Relaxed structures: ScSbSe3

In ScSbSe3, a fraction x of the Se atoms was replaced by S. Every composition used one cell of 10 atoms with 6 of these sites, and the atoms and the lattice relaxed.

ScSbSe3 (P21/m), relaxed in BEEF-vdW (VASP):
{"group": "P2_1/m", "cell": {"a": 7.107, "b": 3.951, "c": 10.172, "beta": 90.27}, "sites": [["Sb", "2e", 0.4211, 0.75, 0.6962], ["Sc", "2e", 0.066, 0.75, 0.3337], ["Se", "2e", 0.0876, 0.75, 0.8192], ["Se", "2e", 0.2218, 0.25, 0.4908], ["Se", "2e", 0.3935, 0.75, 0.1704]]}

ScSbSe3 (P21/m), relaxed in r2SCAN+rVV10 (our DFT code):
{"group": "P2_1/m", "cell": {"a": 7.006, "b": 3.889, "c": 9.659, "beta": 90.05}, "sites": [["Sb", "2e", 0.4195, 0.25, 0.2983], ["Sc", "2e", 0.0687, 0.25, 0.6738], ["Se", "2e", 0.0876, 0.25, 0.1678], ["Se", "2e", 0.2229, 0.75, 0.5095], ["Se", "2e", 0.3969, 0.25, 0.8412]]}

ScSbSe3 (P21/m), relaxed in LDA (SIESTA):
{"group": "P2_1/m", "cell": {"a": 6.908, "b": 3.841, "c": 9.282, "beta": 90.32}, "sites": [["Sb", "2e", 0.4238, 0.75, 0.7049], ["Sc", "2e", 0.0675, 0.75, 0.3207], ["Se", "2e", 0.0832, 0.75, 0.8419], ["Se", "2e", 0.2261, 0.25, 0.4916], ["Se", "2e", 0.385, 0.75, 0.1461]]}

ScSbSe2S (Pm), relaxed in rVV10 (our DFT code):
{"group": "Pm", "cell": {"a": 7.019, "b": 3.894, "c": 9.54, "beta": 90.37}, "sites": [["S", "1a", 0.3981, 0, 0.8289], ["S", "1a", 0.788, 0, 0.4938], ["Sb", "1a", 0.4186, 0, 0.2938], ["Sb", "1b", 0.5797, 0.5, 0.7022], ["Sc", "1a", 0.0686, 0, 0.6784], ["Sc", "1b", 0.923, 0.5, 0.334], ["Se", "1a", 0.0785, 0, 0.1657], ["Se", "1b", 0.2241, 0.5, 0.5113], ["Se", "1b", 0.6059, 0.5, 0.1494], ["Se", "1b", 0.9155, 0.5, 0.8425]]}

ScSbSe2S (Pm), relaxed in r2SCAN+D3(BJ) (our DFT code):
{"group": "Pm", "cell": {"a": 6.939, "b": 3.829, "c": 9.491, "beta": 90.6}, "sites": [["S", "1a", 0.4036, 0, 0.8246], ["S", "1a", 0.7886, 0, 0.493], ["Sb", "1a", 0.4175, 0, 0.2982], ["Sb", "1b", 0.581, 0.5, 0.6984], ["Sc", "1a", 0.0688, 0, 0.6769], ["Sc", "1b", 0.9233, 0.5, 0.3345], ["Se", "1a", 0.083, 0, 0.1689], ["Se", "1b", 0.2229, 0.5, 0.5119], ["Se", "1b", 0.6002, 0.5, 0.155], ["Se", "1b", 0.9111, 0.5, 0.8388]]}

ScSbSe2S (Pm), relaxed in BEEF-vdW (VASP):
{"group": "Pm", "cell": {"a": 7.034, "b": 3.892, "c": 10.0, "beta": 90.27}, "sites": [["S", "1a", 0.4004, 0, 0.8125], ["S", "1a", 0.7907, 0, 0.4936], ["Sb", "1a", 0.4183, 0, 0.3034], ["Sb", "1b", 0.5796, 0.5, 0.6931], ["Sc", "1a", 0.0665, 0, 0.6694], ["Sc", "1b", 0.9249, 0.5, 0.3422], ["Se", "1a", 0.0819, 0, 0.1817], ["Se", "1b", 0.2227, 0.5, 0.5113], ["Se", "1b", 0.6038, 0.5, 0.1665], ["Se", "1b", 0.9113, 0.5, 0.8263]]}

ScSbSe2S (Pm), relaxed in r2SCAN+rVV10 (our DFT code):
{"group": "Pm", "cell": {"a": 6.949, "b": 3.834, "c": 9.512, "beta": 90.59}, "sites": [["S", "1a", 0.4035, 0, 0.8243], ["S", "1a", 0.7887, 0, 0.493], ["Sb", "1a", 0.4175, 0, 0.2984], ["Sb", "1b", 0.581, 0.5, 0.6982], ["Sc", "1a", 0.0688, 0, 0.6767], ["Sc", "1b", 0.9233, 0.5, 0.3346], ["Se", "1a", 0.0831, 0, 0.1692], ["Se", "1b", 0.2229, 0.5, 0.5118], ["Se", "1b", 0.6003, 0.5, 0.1553], ["Se", "1b", 0.911, 0.5, 0.8384]]}

ScSbSe2S (Pm), relaxed in LDA (SIESTA):
{"group": "Pm", "cell": {"a": 6.83, "b": 3.788, "c": 9.156, "beta": 90.4}, "sites": [["S", "1a", 0.3937, 0, 0.8355], ["S", "1a", 0.7827, 0, 0.4952], ["Sb", "1a", 0.4216, 0, 0.2954], ["Sb", "1b", 0.5796, 0.5, 0.7], ["Sc", "1a", 0.0694, 0, 0.6822], ["Sc", "1b", 0.9221, 0.5, 0.3306], ["Se", "1a", 0.0765, 0, 0.1609], ["Se", "1b", 0.2259, 0.5, 0.5101], ["Se", "1b", 0.61, 0.5, 0.1419], ["Se", "1b", 0.9185, 0.5, 0.8483]]}

Sc2Sb2Se3S3 (Pm), relaxed in rVV10 (our DFT code):
{"group": "Pm", "cell": {"a": 6.962, "b": 3.876, "c": 9.475, "beta": 90.88}, "sites": [["S", "1b", 0.2141, 0.5, 0.5097], ["S", "1b", 0.5992, 0.5, 0.1699], ["S", "1b", 0.9224, 0.5, 0.82], ["Sb", "1a", 0.417, 0, 0.2978], ["Sb", "1b", 0.5856, 0.5, 0.7068], ["Sc", "1a", 0.0748, 0, 0.6745], ["Sc", "1b", 0.9307, 0.5, 0.3215], ["Se", "1a", 0.0787, 0, 0.1543], ["Se", "1a", 0.4021, 0, 0.8557], ["Se", "1a", 0.7752, 0, 0.4898]]}

Sc2Sb2Se3S3 (Pm), relaxed in r2SCAN+D3(BJ) (our DFT code):
{"group": "Pm", "cell": {"a": 6.887, "b": 3.811, "c": 9.43, "beta": 91.03}, "sites": [["S", "1b", 0.2131, 0.5, 0.5104], ["S", "1b", 0.5944, 0.5, 0.174], ["S", "1b", 0.9172, 0.5, 0.818], ["Sb", "1a", 0.4163, 0, 0.3013], ["Sb", "1b", 0.5867, 0.5, 0.7027], ["Sc", "1a", 0.0749, 0, 0.673], ["Sc", "1b", 0.9305, 0.5, 0.3232], ["Se", "1a", 0.0838, 0, 0.1583], ["Se", "1a", 0.407, 0, 0.8499], ["Se", "1a", 0.7762, 0, 0.4892]]}

Sc2Sb2Se3S3 (Pm), relaxed in BEEF-vdW (VASP):
{"group": "Pm", "cell": {"a": 6.978, "b": 3.871, "c": 9.919, "beta": 90.7}, "sites": [["S", "1b", 0.2113, 0.5, 0.5097], ["S", "1b", 0.5976, 0.5, 0.1856], ["S", "1b", 0.9181, 0.5, 0.8048], ["Sb", "1a", 0.4179, 0, 0.3066], ["Sb", "1b", 0.5857, 0.5, 0.6978], ["Sc", "1a", 0.0727, 0, 0.6654], ["Sc", "1b", 0.9327, 0.5, 0.3304], ["Se", "1a", 0.0838, 0, 0.1706], ["Se", "1a", 0.4038, 0, 0.8395], ["Se", "1a", 0.7762, 0, 0.4897]]}

Sc2Sb2Se3S3 (Pm), relaxed in r2SCAN+rVV10 (our DFT code):
{"group": "Pm", "cell": {"a": 6.897, "b": 3.817, "c": 9.453, "beta": 91.01}, "sites": [["S", "1b", 0.2131, 0.5, 0.5104], ["S", "1b", 0.5945, 0.5, 0.1744], ["S", "1b", 0.917, 0.5, 0.8175], ["Sb", "1a", 0.4164, 0, 0.3016], ["Sb", "1b", 0.5866, 0.5, 0.7024], ["Sc", "1a", 0.0748, 0, 0.6728], ["Sc", "1b", 0.9305, 0.5, 0.3235], ["Se", "1a", 0.084, 0, 0.1587], ["Se", "1a", 0.4069, 0, 0.8496], ["Se", "1a", 0.7762, 0, 0.4893]]}

Sc2Sb2Se3S3 (Pm), relaxed in LDA (SIESTA):
{"group": "Pm", "cell": {"a": 6.774, "b": 3.774, "c": 9.104, "beta": 91.06}, "sites": [["S", "1b", 0.2192, 0.5, 0.5082], ["S", "1b", 0.6018, 0.5, 0.1639], ["S", "1b", 0.9272, 0.5, 0.825], ["Sb", "1a", 0.4156, 0, 0.3001], ["Sb", "1b", 0.5836, 0.5, 0.7052], ["Sc", "1a", 0.0766, 0, 0.6778], ["Sc", "1b", 0.9289, 0.5, 0.3178], ["Se", "1a", 0.0739, 0, 0.1483], ["Se", "1a", 0.3996, 0, 0.8629], ["Se", "1a", 0.7736, 0, 0.4908]]}

Sc2Sb2SeS5 (Pm), relaxed in rVV10 (our DFT code):
{"group": "Pm", "cell": {"a": 6.909, "b": 3.819, "c": 9.239, "beta": 90.54}, "sites": [["S", "1a", 0.4007, 0, 0.8385], ["S", "1a", 0.787, 0, 0.4915], ["S", "1b", 0.2137, 0.5, 0.5137], ["S", "1b", 0.6045, 0.5, 0.1647], ["S", "1b", 0.9111, 0.5, 0.829], ["Sb", "1a", 0.421, 0, 0.2976], ["Sb", "1b", 0.5803, 0.5, 0.7023], ["Sc", "1a", 0.0696, 0, 0.6796], ["Sc", "1b", 0.928, 0.5, 0.3292], ["Se", "1a", 0.0841, 0, 0.1539]]}

Sc2Sb2SeS5 (Pm), relaxed in r2SCAN+D3(BJ) (our DFT code):
{"group": "Pm", "cell": {"a": 6.847, "b": 3.758, "c": 9.185, "beta": 90.79}, "sites": [["S", "1a", 0.4062, 0, 0.8335], ["S", "1a", 0.7881, 0, 0.4905], ["S", "1b", 0.212, 0.5, 0.5146], ["S", "1b", 0.5989, 0.5, 0.1694], ["S", "1b", 0.9055, 0.5, 0.8266], ["Sb", "1a", 0.4205, 0, 0.3022], ["Sb", "1b", 0.5813, 0.5, 0.6978], ["Sc", "1a", 0.0694, 0, 0.6784], ["Sc", "1b", 0.9285, 0.5, 0.3296], ["Se", "1a", 0.0897, 0, 0.1575]]}

Sc2Sb2SeS5 (Pm), relaxed in BEEF-vdW (VASP):
{"group": "Pm", "cell": {"a": 6.919, "b": 3.814, "c": 9.69, "beta": 90.48}, "sites": [["S", "1a", 0.4031, 0, 0.8219], ["S", "1a", 0.7887, 0, 0.4913], ["S", "1b", 0.2116, 0.5, 0.5136], ["S", "1b", 0.6021, 0.5, 0.1816], ["S", "1b", 0.9077, 0.5, 0.813], ["Sb", "1a", 0.4211, 0, 0.3073], ["Sb", "1b", 0.5806, 0.5, 0.693], ["Sc", "1a", 0.0679, 0, 0.67], ["Sc", "1b", 0.9296, 0.5, 0.3379], ["Se", "1a", 0.0878, 0, 0.1705]]}

Sc2Sb2SeS5 (Pm), relaxed in r2SCAN+rVV10 (our DFT code):
{"group": "Pm", "cell": {"a": 6.857, "b": 3.764, "c": 9.21, "beta": 90.79}, "sites": [["S", "1a", 0.4062, 0, 0.8331], ["S", "1a", 0.7882, 0, 0.4905], ["S", "1b", 0.2119, 0.5, 0.5146], ["S", "1b", 0.5988, 0.5, 0.1698], ["S", "1b", 0.9056, 0.5, 0.8262], ["Sb", "1a", 0.4204, 0, 0.3025], ["Sb", "1b", 0.5813, 0.5, 0.6975], ["Sc", "1a", 0.0694, 0, 0.6781], ["Sc", "1b", 0.9285, 0.5, 0.3298], ["Se", "1a", 0.0897, 0, 0.158]]}

Sc2Sb2SeS5 (Pm), relaxed in LDA (SIESTA):
{"group": "Pm", "cell": {"a": 6.734, "b": 3.718, "c": 8.85, "beta": 90.44}, "sites": [["S", "1a", 0.3959, 0, 0.8454], ["S", "1a", 0.7837, 0, 0.4927], ["S", "1b", 0.2169, 0.5, 0.5122], ["S", "1b", 0.6094, 0.5, 0.1575], ["S", "1b", 0.9124, 0.5, 0.8352], ["Sb", "1a", 0.4229, 0, 0.3006], ["Sb", "1b", 0.5782, 0.5, 0.699], ["Sc", "1a", 0.0696, 0, 0.6839], ["Sc", "1b", 0.928, 0.5, 0.3255], ["Se", "1a", 0.083, 0, 0.1481]]}

ScSbS3 (P21/m), relaxed in HSE06+D3 (VASP):
{"group": "P2_1/m", "cell": {"a": 6.797, "b": 3.735, "c": 9.248, "beta": 90.38}, "sites": [["S", "2e", 0.0969, 0.25, 0.1759], ["S", "2e", 0.2129, 0.75, 0.5125], ["S", "2e", 0.4039, 0.25, 0.8299], ["Sb", "2e", 0.4197, 0.25, 0.305], ["Sc", "2e", 0.0674, 0.25, 0.6749]]}

ScSbS3 (P21/m), relaxed in rVV10 (our DFT code):
{"group": "P2_1/m", "cell": {"a": 6.863, "b": 3.8, "c": 9.134, "beta": 90.23}, "sites": [["S", "2e", 0.0895, 0.25, 0.1675], ["S", "2e", 0.2146, 0.75, 0.5118], ["S", "2e", 0.3965, 0.25, 0.8415], ["Sb", "2e", 0.421, 0.25, 0.2965], ["Sc", "2e", 0.0675, 0.25, 0.68]]}

ScSbS3 (P21/m), relaxed in BEEF-vdW (VASP):
{"group": "P2_1/m", "cell": {"a": 6.871, "b": 3.793, "c": 9.575, "beta": 90.17}, "sites": [["S", "2e", 0.0935, 0.25, 0.1836], ["S", "2e", 0.2128, 0.75, 0.5119], ["S", "2e", 0.3991, 0.25, 0.8252], ["Sb", "2e", 0.421, 0.25, 0.3058], ["Sc", "2e", 0.0659, 0.25, 0.6705]]}

ScSbS3 (P21/m), relaxed in r2SCAN+rVV10 (our DFT code):
{"group": "P2_1/m", "cell": {"a": 6.814, "b": 3.745, "c": 9.112, "beta": 90.56}, "sites": [["S", "2e", 0.0945, 0.25, 0.1704], ["S", "2e", 0.2129, 0.75, 0.5128], ["S", "2e", 0.4029, 0.25, 0.8361], ["Sb", "2e", 0.4195, 0.25, 0.3013], ["Sc", "2e", 0.0678, 0.25, 0.6783]]}

ScSbS3 (P21/m), relaxed in LDA (SIESTA):
{"group": "P2_1/m", "cell": {"a": 6.691, "b": 3.701, "c": 8.747, "beta": 90.05}, "sites": [["S", "2e", 0.088, 0.25, 0.1607], ["S", "2e", 0.2177, 0.75, 0.5103], ["S", "2e", 0.391, 0.25, 0.849], ["Sb", "2e", 0.423, 0.25, 0.2992], ["Sc", "2e", 0.0673, 0.25, 0.6841]]}
